Crystal record: HfZrCuNiSn4 (Pmm2)

This crystal was modelled from HfZrCu2Sn4 (P4mm) by making a 1 + 1 superlattice of Cu and Ag (100) planes, then replacing Ag by Ni.

How was it computed?
r2SCAN: meta-GGA DFT (VASP), gave the structure
PBEsol: plane-wave DFT (VASP), relaxed for itself
MACE-MPA-0: machine-learned potential, relaxed for itself

Computing times, on virtual CPUs of a shared Intel Xeon server
Method | k-points | One run
r2SCAN (VASP) | 10×10×4 | not given
r2SCAN (GPAW) | 10×10×4 | 6.4 min on 8 CPUs
PBEsol (VASP) | 10×10×4 | not given
MACE-MPA-0 | n/a | under 1 s on 1 CPU
One run is the wall time to compute the 8-atom cell from scratch, at fixed geometry with those k-points, plus any analysis of its bands, orbitals and charges, which differs between methods.

The properties listed below are for a state with no moment on Ni. The density of states is a broadened average over interpolated bands, and can be 20% or more from the value at the Fermi level itself.

What does the calculation predict?
Property | r2SCAN | PBEsol | MACE-MPA-0
Formation energy (eV/atom) | −0.303 | −0.384 | −0.333
Volume per atom (Å³) | 19.64 | 19.16 | 19.82
Bulk modulus (GPa) | n/a | n/a | 103
Density of states at E_F (states/eV per atom) | 0.51 | 0.54 | n/a

It has no band gap in r2SCAN.

What is known of its stability?
At 0 K, MACE-MPA-0 finds no imaginary vibration in a supercell of 32 atoms.

Where are the atoms?
data_HfZrCuNiSn4
_symmetry_space_group_name_H-M 'Pmm2'
_symmetry_Int_Tables_number 25
_cell_length_a 4.18
_cell_length_b 4.217
_cell_length_c 8.913
_cell_angle_alpha 90
_cell_angle_beta 90
_cell_angle_gamma 90
loop_
_atom_site_label
_atom_site_fract_x
_atom_site_fract_y
_atom_site_fract_z
Ni1 0.5 0 0.7601
Cu1 0 0.5 0.7546
Zr1 0.5 0.5 0.5137
Sn1 0 0 0.5875
Sn2 0.5 0.5 0.9233
Sn3 0.5 0 0.2505
Sn4 0 0.5 0.2494
Hf1 0 0 0.9863